Relaxed structures: GaInAsSb

In GaInAsSb, one As atom in 9 was replaced by Si or Ge. All runs used one cell of 36 atoms, in which the atoms and the lattice relaxed.

Si substituting for As in GaInAsSb (P3m1), 1 in 9, relaxed in LDA (VASP):
{"group": "R3m", "cell": {"a": 12.756, "c": 21.081}, "sites": [["As", "3a", 0, 0, 0.0648], ["As", "3a", 0, 0, 0.7315], ["As", "18c", 0.0001, 0.3349, 0.0651], ["Ga", "3a", 0, 0, 0.2852], ["Ga", "3a", 0, 0, 0.6157], ["Ga", "3a", 0, 0, 0.9491], ["Ga", "18c", 0.0002, 0.3343, 0.9496], ["In", "9b", 0.1076, 0.2152, 0.4396], ["In", "9b", 0.1099, 0.5549, 0.7729], ["In", "9b", 0.1108, 0.5554, 0.4405], ["Sb", "9b", 0.1103, 0.5552, 0.2392], ["Sb", "9b", 0.1105, 0.2211, 0.2389], ["Sb", "9b", 0.1107, 0.5553, 0.5733], ["Si", "3a", 0, 0, 0.3971]]}

Ge substituting for As in GaInAsSb (P3m1), 1 in 9, relaxed in LDA (VASP):
{"group": "R3m", "cell": {"a": 12.765, "c": 21.117}, "sites": [["As", "3a", 0, 0, 0.0648], ["As", "3a", 0, 0, 0.7316], ["As", "18c", 0.0014, 0.3334, 0.3983], ["Ga", "3a", 0, 0, 0.2835], ["Ga", "3a", 0, 0, 0.616], ["Ga", "3a", 0, 0, 0.9492], ["Ga", "18c", 0.0003, 0.3343, 0.9497], ["Ge", "3a", 0, 0, 0.3966], ["In", "9b", 0.1086, 0.2172, 0.4402], ["In", "9b", 0.1098, 0.5549, 0.7728], ["In", "9b", 0.1108, 0.5554, 0.4405], ["Sb", "9b", 0.1102, 0.5551, 0.2396], ["Sb", "9b", 0.1108, 0.5554, 0.5732], ["Sb", "9b", 0.111, 0.2219, 0.2386]]}
